Orthorhombic NiCo2B from first principles

This crystal was built from FeCo2B (Pnma) by replacing Fe by Ni.

PBEsol: plane-wave DFT (VASP), gave the structure
MACE-MPA-0: machine-learned potential, relaxed for itself
SCAN: meta-GGA DFT (VASP), at the PBEsol geometry

Computing times, on virtual CPUs of a shared server
Method | k-points | One run
PBEsol (VASP) | 7×5×8 | 3.7 min on 8 CPUs
SCAN (VASP) | 7×5×8 | 15 min on 16 CPUs
MACE-MPA-0 | n/a | 1 s on 1 CPU
One run is the wall time to compute the 16-atom cell from scratch, at fixed geometry with those k-points, plus any analysis of its bands, orbitals and charges, which differs between methods.

The density of states is a broadened average over interpolated bands, and can be 20% or more from the value at the Fermi level itself. Bulk NiCo2B was computed with parallel spins. At its relaxed geometry under PBEsol, the lower of two antiparallel starts ends about 40 meV per magnetic atom higher, and no other order was tried.

data_NiCo2B
_symmetry_space_group_name_H-M 'Pnma'
_symmetry_Int_Tables_number 62
_cell_length_a 5.154
_cell_length_b 6.528
_cell_length_c 4.299
_cell_angle_alpha 90
_cell_angle_beta 90
_cell_angle_gamma 90
loop_
_atom_site_label
_atom_site_fract_x
_atom_site_fract_y
_atom_site_fract_z
B1 0.3844 0.25 0.4352
Ni1 0.0271 0.25 0.6295
Co1 0.1838 0.0598 0.1504

Property | PBEsol | MACE-MPA-0 | SCAN
Formation energy (eV/atom) | −0.232 | −0.192 | n/a
Spin moment per atom (μB) | 0.61 | n/a | 0.77
Volume per atom (Å³) | 9.04 | 9.39 | n/a
Bulk modulus (GPa) | n/a | 232 | n/a
Density of states within 0.4 eV of E_F (states/eV per atom) | 1.02 | n/a | 0.73

It has no band gap in PBEsol, and the states at the Fermi level are mainly Co d and Ni d.

At 0 K, MACE-MPA-0 finds no imaginary vibration in a supercell of 64 atoms.